Crystal record: Hg3STe2 (P63mc)

Hg3STe2 was modelled from Zn3STe2 (P63mc; itself made from ZnTe by substitution) by replacing Zn by Hg.

We optimised the atoms and lattice with plane-wave r2SCAN in our DFT code, keeping the symmetry. We then ran the hybrid PBE0-1/3 (VASP) on the result. For comparison we relaxed it with PBEsol (our DFT code) and the machine-learned potential PET-OMAD-S.

Computing times, on virtual CPUs of a shared AMD EPYC server
Method | k-points | One run
r2SCAN (our DFT code) | 7×7×1 | 96 s on 1 CPU
PBEsol (our DFT code) | 7×7×1 | 43 s on 1 CPU
PBE0-1/3 (VASP) | 4×4×1 | not given
HSE06 (VASP) | 4×4×1 | not given
PET-OMAD-S | n/a | under 1 s on 1 CPU
One run is the wall time to compute the 12-atom cell from scratch, at fixed geometry with those k-points, plus any analysis of its bands, orbitals and charges, which differs between methods. Semilocal runs correct the energies, forces and stresses of HSE06 (VASP) for a coarse k-mesh, and a single run's time leaves them out.

Spin-orbit coupling is left out of the properties listed below, though the crystal holds Hg and Te. The formation energy's elemental references include the S8 molecule. PBE0-1/3 is a global hybrid on PBE, with a third of exact exchange in place of PBE0's quarter. PBE0-1/3 typically makes a semiconductor's gap 1.1 eV too wide.

The crystal is hexagonal, P63mc (No. 186), with a = 4.497 Å, c = 22.128 Å. Its sites are S 2b (1/3, 2/3, 0.1261); Hg 2b (1/3, 2/3, 0.0104), 2b (2/3, 1/3, 0.1569), 2b (1/3, 2/3, 0.3342); Te 2b (2/3, 1/3, 0.2856), 2b (1/3, 2/3, 0.4617).

Property | r2SCAN | PBEsol | PET-OMAD-S | PBE0-1/3
Band gap (eV) | 0.00 | 0.00 | n/a | 0.60
Formation energy (eV/atom) | −0.166 | −0.122 | −0.118 | n/a
Volume per atom (Å³) | 32.29 | 31.38 | 31.45 | n/a
Bulk modulus (GPa) | n/a | 45 | 44 | n/a
Shear modulus (GPa) | n/a | 13 | 12 | n/a
Debye temperature from elasticity (K) | n/a | 136 | 131 | n/a
Highest TO phonon at Γ (cm⁻¹) | 247 | 247 | 248 | n/a

It has no band gap in r2SCAN. It has none in HSE06 either. The force field Stillinger-Weber disagrees on the highest TO phonon at Γ, giving 320 cm⁻¹. The hybrid HSE06 in our DFT code has no result, as its electronic state failed the program's own checks.

At 0 K, r2SCAN finds no imaginary vibration at the zone centre, though PET-OMAD-S finds a vibration that is very soft or unstable.